Relaxed structures: SnPb5C4Ge2

Hydrostatic pressure was applied to SnPb5C4Ge2. The atoms and the lattice relaxed at each pressure.

SnPb5C4Ge2 (P3m1), unstable to distortion according to a learned potential, relaxed in PBEsol (VASP):
{"group": "P3m1", "cell": {"a": 3.65, "c": 22.211}, "sites": [["C", "1a", 0, 0, 0.5617], ["C", "1b", "1/3", "2/3", 0.4227], ["C", "1b", "1/3", "2/3", 0.8302], ["C", "1c", "2/3", "1/3", 0.6899], ["Ge", "1a", 0, 0, 0.2592], ["Ge", "1c", "2/3", "1/3", 0.0226], ["Pb", "1a", 0, 0, 0.3852], ["Pb", "1b", "1/3", "2/3", 0.525], ["Pb", "1b", "1/3", "2/3", 0.9332], ["Pb", "1c", "2/3", "1/3", 0.1641], ["Pb", "1c", "2/3", "1/3", 0.7936], ["Sn", "1a", 0, 0, 0.6591]]}

SnPb5C4Ge2 (P3m1), at 0.5 GPa, relaxed in PBEsol (VASP):
{"group": "P3m1", "cell": {"a": 3.642, "c": 22.156}, "sites": [["C", "1a", 0, 0, 0.5615], ["C", "1b", "1/3", "2/3", 0.4224], ["C", "1b", "1/3", "2/3", 0.8305], ["C", "1c", "2/3", "1/3", 0.69], ["Ge", "1a", 0, 0, 0.2588], ["Ge", "1c", "2/3", "1/3", 0.0234], ["Pb", "1a", 0, 0, 0.3847], ["Pb", "1b", "1/3", "2/3", 0.5247], ["Pb", "1b", "1/3", "2/3", 0.9336], ["Pb", "1c", "2/3", "1/3", 0.1637], ["Pb", "1c", "2/3", "1/3", 0.7937], ["Sn", "1a", 0, 0, 0.6591]]}

SnPb5C4Ge2 (P3m1), at 1 GPa, relaxed in PBEsol (VASP):
{"group": "P3m1", "cell": {"a": 3.628, "c": 22.143}, "sites": [["C", "1a", 0, 0, 0.5616], ["C", "1b", "1/3", "2/3", 0.4225], ["C", "1b", "1/3", "2/3", 0.8305], ["C", "1c", "2/3", "1/3", 0.69], ["Ge", "1a", 0, 0, 0.2589], ["Ge", "1c", "2/3", "1/3", 0.0245], ["Pb", "1a", 0, 0, 0.3846], ["Pb", "1b", "1/3", "2/3", 0.5247], ["Pb", "1b", "1/3", "2/3", 0.9336], ["Pb", "1c", "2/3", "1/3", 0.1624], ["Pb", "1c", "2/3", "1/3", 0.7937], ["Sn", "1a", 0, 0, 0.6591]]}

SnPb5C4Ge2 (P3m1), at 2 GPa, relaxed in PBEsol (VASP):
{"group": "P3m1", "cell": {"a": 3.61, "c": 22.059}, "sites": [["C", "1a", 0, 0, 0.5614], ["C", "1b", "1/3", "2/3", 0.4221], ["C", "1b", "1/3", "2/3", 0.8308], ["C", "1c", "2/3", "1/3", 0.6901], ["Ge", "1a", 0, 0, 0.2586], ["Ge", "1c", "2/3", "1/3", 0.0259], ["Pb", "1a", 0, 0, 0.384], ["Pb", "1b", "1/3", "2/3", 0.5243], ["Pb", "1b", "1/3", "2/3", 0.9341], ["Pb", "1c", "2/3", "1/3", 0.1622], ["Pb", "1c", "2/3", "1/3", 0.7938], ["Sn", "1a", 0, 0, 0.659]]}
